Computed properties of In2GaSb2As (Cm)

In2GaSb2As was built from In2GaSb2Bi (Cm; itself made from InSb by substitution) by replacing Bi by As.

Method
PBE: plane-wave DFT (our DFT code), gave the structure
PET-MAD-S 1.6: machine-learned potential, relaxed for itself

Computing times, on virtual CPUs of a shared Intel Xeon (Granite Rapids) server
Method | k-points | One run
PBE (our DFT code) | 6×4×6 | 2.4 min on 1 CPU
TPSS (VASP) | 6×4×6 | not given
PET-MAD-S 1.6 | n/a | under 1 s on 1 CPU
One run is the wall time to compute the 6-atom cell from scratch, at fixed geometry with those k-points, plus any analysis of its bands, orbitals and charges, which differs between methods.

Properties
Formation energy (eV/atom): PBE gives −0.168, PET-MAD-S 1.6 gives −0.274
Volume per atom (Å³): PBE gives 31.89, PET-MAD-S 1.6 gives 30.59
Bulk modulus (GPa): PBE gives 43, PET-MAD-S 1.6 gives 48
Highest TO phonon at Γ (cm⁻¹): PBE gives 226, PET-MAD-S 1.6 gives 237

It has no band gap in PBE.

Stability
At 0 K, PBE finds no imaginary vibration at the zone centre.

Structure
The crystal is monoclinic (Cm). Its primitive cell in JSON:
{"lattice_angstrom": [[0.0, 4.4863, 0.0], [-2.7193, 0.0, 5.7393], [4.7209, -2.2432, 5.7215]], "species": ["Ga", "In", "In", "Sb", "Sb", "As"], "fractional": [[0.3247, 0.6646, 0.6495], [0.0064, 0.9836, 0.0129], [0.6695, 0.3509, 0.3389], [0.494, 0.2686, 0.9879], [0.8318, 0.8965, 0.6636], [0.1736, 0.5859, 0.3473]]}

Ga has 1 As at 2.50 and 3 Sb at 2.70 to 2.71 Å.